Crystal record: Ge4Se3Te (Cmmm)

This crystal was modelled from Pb4Se3Te (Cmmm) by replacing Pb by Ge.

r2SCAN: meta-GGA DFT (VASP), gave the structure
PBEsol: plane-wave DFT (VASP), relaxed for itself
SevenNet-l3i5: machine-learned potential, relaxed for itself

Computing times, on virtual CPUs of a shared Intel Xeon server
Method | k-points | One run
r2SCAN (VASP) | 6×6×10 | 6.5 min on 2 CPUs
PBEsol (VASP) | 6×6×10 | 4.9 min on 1 CPU
r2SCAN+rVV10 (VASP) | 6×6×10 | 11 min on 2 CPUs
HSE06 (VASP) | 3×3×5 | 10 min on 16 CPUs
PBE0 (VASP) | 3×3×4 | 6.3 min on 16 CPUs
SevenNet-l3i5 | n/a | under 1 s on 1 CPU
One run is the wall time to compute the 8-atom cell from scratch, at fixed geometry with those k-points, plus any analysis of its bands, orbitals and charges, which differs between methods. Semilocal runs correct the energies, forces and stresses of PBE0 (VASP) for a coarse k-mesh, and a single run's time leaves them out.

A machine-learned potential finds that this structure, once disturbed, distorts and gains at least 28 meV per atom.

The crystal is orthorhombic (Cmmm). Its primitive cell in JSON:
{"lattice_angstrom": [[4.0329, -5.708, 0.0], [4.0329, 5.708, 0.0], [0.0, 0.0, 4.0399]], "species": ["Se", "Se", "Se", "Te", "Ge", "Ge", "Ge", "Ge"], "fractional": [[0.0, 0.0, 0.5], [0.0, 0.5, 0.0], [0.5, 0.0, 0.0], [0.5, 0.5, 0.5], [0.2395, 0.2395, 0.0], [0.7605, 0.7605, 0.0], [0.7551, 0.2449, 0.5], [0.2449, 0.7551, 0.5]]}

At 0 K, SevenNet-l3i5 finds it unstable, with imaginary vibration at the zone centre (down to 97i cm⁻¹).

Property | Method and value
Formation energy (eV/atom) | r2SCAN gives −0.090, PBEsol gives −0.187, SevenNet-l3i5 gives −0.171
Volume per atom (Å³) | r2SCAN gives 23.25, PBEsol gives 22.56, SevenNet-l3i5 gives 23.93
Bulk modulus (GPa) | r2SCAN gives 60, PBEsol gives 63, SevenNet-l3i5 gives 53
Shear modulus (GPa) | r2SCAN gives 47, PBEsol gives 47, SevenNet-l3i5 gives 33

It has no band gap in r2SCAN. TM in the program VASP has no result, as its relaxation didn't settle in 14 steps.

A sample of this composition has been made, with a cell that fits R3m (Shekhawat et al., 2021).